Relaxed structures: YScAg4

In YScAg4, a fraction x of the Ag atoms was replaced by Hg. Every composition used one cell of 12 atoms with 8 of these sites, and the atoms and the lattice relaxed.

YScAg4 (P-1), relaxed in PBEsol (VASP):
{"group": "P-1", "cell": {"a": 3.608, "b": 5.132, "c": 7.173, "alpha": 69.84, "beta": 89.97, "gamma": 69.44}, "sites": [["Ag", "2i", 0.3314, 0.3369, 0.6547], ["Ag", "2i", 0.3326, 0.3351, 0.18], ["Sc", "1b", 0, 0, 0.5], ["Y", "1a", 0, 0, 0]]}

YScAgHg3 (P1), relaxed in PBEsol (VASP) (doubtful: the cells may differ in a second way, such as a distortion that only some of them made, so their differences needn't come from the stated change):
12
Lattice="-4.7344 2.1287 -0.2686 -0.2908 7.749 -0.4946 -2.2091 -1.3979 -7.2209" pbc="T T T"
Y -2.507 6.302 -7.674
Y -2.361 2.428 -7.426
Hg -4.407 4.314 -6.199
Hg -4.262 0.439 -5.951
Ag -1.688 4.209 -5.085
Ag -1.542 0.334 -4.838
Sc -3.677 6.209 -4.14
Sc -3.531 2.335 -3.892
Hg -5.704 8.18 -3.26
Hg -5.559 4.305 -3.013
Hg -2.966 8.024 -1.936
Hg -2.821 4.149 -1.689

YScHg4 (P-1), relaxed in PBEsol (VASP) (doubtful: the cells may differ in a second way, such as a distortion that only some of them made, so their differences needn't come from the stated change):
{"group": "P-1", "cell": {"a": 3.45, "b": 6.073, "c": 6.929, "alpha": 73.51, "beta": 89.98, "gamma": 73.55}, "sites": [["Hg", "2i", 0.3314, 0.3384, 0.1763], ["Hg", "2i", 0.3365, 0.3272, 0.6561], ["Sc", "1b", 0, 0, 0.5], ["Y", "1a", 0, 0, 0]]}
